Trigonal Au3Ag4Cu2Sn3 from first principles

The starting structure is that of Ag3Sn (P-6m2), with 1/3 of the Ag replaced by Au and 2/9 of the Ag replaced by Cu in one ordered arrangement.

How was it computed?
The geometry is from r2SCAN (our DFT code, 500 eV cutoff) under symmetry constraints. Values from the hybrid HSE06 (our DFT code), PBEsol (our DFT code) and the machine-learned potential PET-MAD-S 1.6 follow a separate relaxation.

Computing times, on virtual CPUs of a shared Intel Xeon server
Method | k-points | One run
r2SCAN (our DFT code) | 11×11×1 | 2 min on 1 CPU
r2SCAN (GPAW) | 11×11×1 | not given
PBEsol (our DFT code) | 11×11×1 | 1.8 min on 1 CPU
r2SCAN+D3(BJ) (our DFT code) | 11×11×1 | 67 s on 1 CPU
HSE06 (our DFT code) | 10×10×1 | 2.4 min on 6 CPUs
PET-MAD-S 1.6 | n/a | under 1 s on 1 CPU
One run is the wall time to compute the 12-atom cell from scratch, at fixed geometry with those k-points, plus any analysis of its bands, orbitals and charges, which differs between methods.

A machine-learned potential finds that this structure, once disturbed, distorts and gains at least 62 meV per atom. HSE06 tends to make a metal's bands too wide and its moments too large, so a GGA is often nearer to measurement. The density of states is a broadened average over interpolated bands, and can be 20% or more from the value at the Fermi level itself.

Where are the atoms?
The crystal is trigonal (P3m1). Its primitive cell in POSCAR format:
Au3Ag4Cu2Sn3
1.0
3.1022 0 0
-1.5511 2.6865 0
0 0 26.7728
Cu Ag Sn Au
2 4 3 3
Direct
0 0 0.4281
0 0 0.5729
0.3333 0.6667 0.1748
0 0 0.0914
0 0 0.2588
0 0 0.7418
0.3333 0.6667 0.9968
0.3333 0.6667 0.3509
0.3333 0.6667 0.6501
0.3333 0.6667 0.5006
0.3333 0.6667 0.8248
0 0 0.909

What does the calculation predict?
Property | r2SCAN | HSE06 | PBEsol | PET-MAD-S 1.6
Formation energy (eV/atom) | 0.148 | 0.091 | 0.097 | 0.150
Volume per atom (Å³) | 18.59 | 18.85 | 17.98 | 18.62
Density of states within 0.4 eV of E_F (states/eV per atom) | 0.33 | 0.25 | 0.34 | n/a

It has no band gap in r2SCAN. It has none in HSE06 either.

What is known of its stability?
At 0 K, PET-MAD-S 1.6 finds a vibration that is very soft or unstable. In r2SCAN it is unstable against its elements.